Crystal record: In4MgS3 (P2/c)

This crystal was derived from In4HgTe3 (P2/c) by replacing Te by S, then replacing Hg by Mg.

How was it computed?
VASP relaxed the cell in r2SCAN, with PBE PAW potentials (Mg, S, In_d), a 450 eV cutoff, Gaussian smearing of 0.1 eV. A copy was also relaxed with PBEsol (VASP) and the machine-learned potential PET-OMAD-S.

Computing times, on virtual CPUs of a shared Intel Xeon server
Method | k-points | One run
r2SCAN (VASP) | 5×4×5 | 5 min on 16 CPUs
PBEsol (VASP) | 5×4×5 | 3.5 min on 8 CPUs
PET-OMAD-S | n/a | under 1 s on 1 CPU
One run is the wall time to compute the 16-atom cell from scratch, at fixed geometry with those k-points, plus any analysis of its bands, orbitals and charges, which differs between methods.

The cell's proportions changed by 24% as it relaxed. A machine-learned potential finds that this structure, once disturbed, distorts and gains at least 100 meV per atom. The formation energy's elemental references include the S8 molecule. The density of states is a broadened average over interpolated bands, and can be 20% or more from the value at the Fermi level itself.

Where are the atoms?
The crystal is monoclinic (P2/c). Its primitive cell in extended XYZ format, in Å:
16
Lattice="6.8983 0 -0.0803 0 9.0607 0 -2.309 0 6.2962" pbc="T T T"
In -0.499 1.622 6.207
In 5.088 7.439 0.009
In 3.934 1.622 3.157
In 0.656 7.439 3.059
In 0.467 3.261 2.957
In 4.122 5.799 3.259
In 5.277 3.261 0.111
In -0.688 5.799 6.105
S -0.577 5.545 1.574
S -1.732 3.516 4.722
S 2.872 3.515 1.534
S 1.717 5.545 4.682
S 2.872 7.499 1.534
S 1.717 1.562 4.682
Mg -0.577 0.719 1.574
Mg -1.732 8.341 4.722

What does the calculation predict?
Method | Formation energy (eV/atom) | Volume per atom (Å³) | Density of states within 0.4 eV of E_F (states/eV per atom)
r2SCAN | −0.397 | 24.49 | 0.24
PBEsol | −0.314 | 23.31 | 0.29
PET-OMAD-S | −0.317 | 23.32 | n/a

It has no band gap in r2SCAN, and the states at the Fermi level are mainly In s, S p and In p.

What is known of its stability?
At 0 K, PET-OMAD-S finds it unstable against strain.